Relaxed structures: Ge2SiN4

Biaxial strain was applied to Ge2SiN4 in the (001) plane. Positive strain is tensile. Indices refer to the conventional cell of the ordered crystal (P21/m). On the hexagonal axes of the simpler crystal in which Si and Ge aren't told apart, (001) is of the type {10-10}. The atoms and the rest of the lattice relaxed, so that the only stress is the imposed one.

Ge2SiN4 (P21/m), relaxed in LDA (VASP):
{"group": "P2_1/m", "cell": {"a": 7.834, "b": 3.005, "c": 7.865, "beta": 119.57}, "sites": [["Ge", "2e", 0.1657, 0.75, 0.7608], ["Ge", "2e", 0.4054, 0.25, 0.1751], ["N", "2e", 0.0157, 0.25, 0.6928], ["N", "2e", 0.3007, 0.25, 0.3399], ["N", "2e", 0.3283, 0.75, 0.0263], ["N", "2e", 0.3301, 0.75, 0.6588], ["Si", "2e", 0.2369, 0.75, 0.4094]]}

Ge2SiN4 (P21/m), +1% biaxial strain in the (001) plane, relaxed in LDA (VASP):
{"group": "P2_1/m", "cell": {"a": 7.838, "b": 3.035, "c": 7.874, "beta": 119.53}, "sites": [["Ge", "2e", 0.2305, 0.25, 0.4066], ["Ge", "2e", 0.4067, 0.75, 0.167], ["N", "2e", 0.0397, 0.75, 0.7036], ["N", "2e", 0.3035, 0.75, 0.3313], ["N", "2e", 0.324, 0.25, 0.0183], ["N", "2e", 0.3278, 0.25, 0.6709], ["Si", "2e", 0.1722, 0.25, 0.767]]}

Ge2SiN4 (P21/m), +2% biaxial strain in the (001) plane, relaxed in LDA (VASP):
{"group": "P2_1/m", "cell": {"a": 7.811, "b": 3.065, "c": 7.848, "beta": 118.64}, "sites": [["Ge", "2e", 0.2303, 0.25, 0.4076], ["Ge", "2e", 0.4085, 0.75, 0.1683], ["N", "2e", 0.0402, 0.75, 0.7078], ["N", "2e", 0.3047, 0.75, 0.3341], ["N", "2e", 0.325, 0.25, 0.0209], ["N", "2e", 0.3268, 0.25, 0.6718], ["Si", "2e", 0.1719, 0.25, 0.7709]]}

Ge2SiN4 (P21/m), +3% biaxial strain in the (001) plane, relaxed in LDA (VASP):
{"group": "P2_1/m", "cell": {"a": 7.784, "b": 3.095, "c": 7.824, "beta": 117.74}, "sites": [["Ge", "2e", 0.23, 0.25, 0.4085], ["Ge", "2e", 0.4101, 0.75, 0.1695], ["N", "2e", 0.0406, 0.75, 0.712], ["N", "2e", 0.3055, 0.75, 0.3366], ["N", "2e", 0.326, 0.25, 0.6726], ["N", "2e", 0.326, 0.25, 0.0232], ["Si", "2e", 0.1716, 0.25, 0.7748]]}

Ge2SiN4 (P21/m), +3% biaxial strain in the (001) plane, other dimensions held, relaxed in LDA (VASP):
{"group": "P2_1/m", "cell": {"a": 7.923, "b": 3.095, "c": 7.961, "beta": 118.94}, "sites": [["Ge", "2e", 0.2272, 0.25, 0.4068], ["Ge", "2e", 0.407, 0.75, 0.1701], ["N", "2e", 0.043, 0.75, 0.708], ["N", "2e", 0.3011, 0.75, 0.3329], ["N", "2e", 0.3254, 0.25, 0.0221], ["N", "2e", 0.3278, 0.25, 0.6717], ["Si", "2e", 0.1752, 0.25, 0.772]]}
